Relaxed structures: HfNbCN

One point defect at a time was put into HfNbCN: N vacancy; Nb vacancy; Nb-on-Hf antisite. The perfect cell has 32 atoms. Its lattice was held, and the atoms relaxed.

A neutral N vacancy in HfNbCN (P4/mmm), 32-atom cell, relaxed in PBE (VASP):
{"group": "I4/mmm", "cell": {"a": 8.995, "c": 9.102}, "sites": [["C", "16n", 0, 0.2495, 0.2497], ["Hf", "8i", 0, 0.2556, 0], ["Hf", "8j", 0, 0.2488, 0.5], ["N", "2b", 0, 0, 0.5], ["N", "4c", 0, 0.5, 0], ["N", "8h", 0.2487, 0.2487, 0.5], ["Nb", "4d", 0, 0.5, 0.25], ["Nb", "4e", 0, 0, 0.2504], ["Nb", "8f", 0.25, 0.25, 0.25]]}

A neutral Nb vacancy in HfNbCN (P4/mmm), 32-atom cell, relaxed in PBE (VASP):
{"group": "I4/mmm", "cell": {"a": 8.995, "c": 9.102}, "sites": [["C", "8i", 0, 0.2493, 0], ["C", "8j", 0, 0.254, 0.5], ["Hf", "16n", 0, 0.2466, 0.2526], ["N", "4d", 0, 0.5, 0.25], ["N", "4e", 0, 0, 0.2427], ["N", "8f", 0.25, 0.25, 0.25], ["Nb", "2a", 0, 0, 0], ["Nb", "4c", 0, 0.5, 0], ["Nb", "8h", 0.2451, 0.2451, 0.5]]}

A neutral Nb-on-Hf antisite in HfNbCN (P4/mmm), 32-atom cell, relaxed in PBE (VASP):
{"group": "I4/mmm", "cell": {"a": 8.995, "c": 9.102}, "sites": [["C", "4d", 0, 0.5, 0.25], ["C", "4e", 0, 0, 0.2496], ["C", "8f", 0.25, 0.25, 0.25], ["Hf", "2b", 0, 0, 0.5], ["Hf", "4c", 0, 0.5, 0], ["Hf", "8h", 0.2477, 0.2477, 0], ["N", "8i", 0, 0.2521, 0], ["N", "8j", 0, 0.2495, 0.5], ["Nb", "2a", 0, 0, 0], ["Nb", "16n", 0, 0.2499, 0.2483]]}
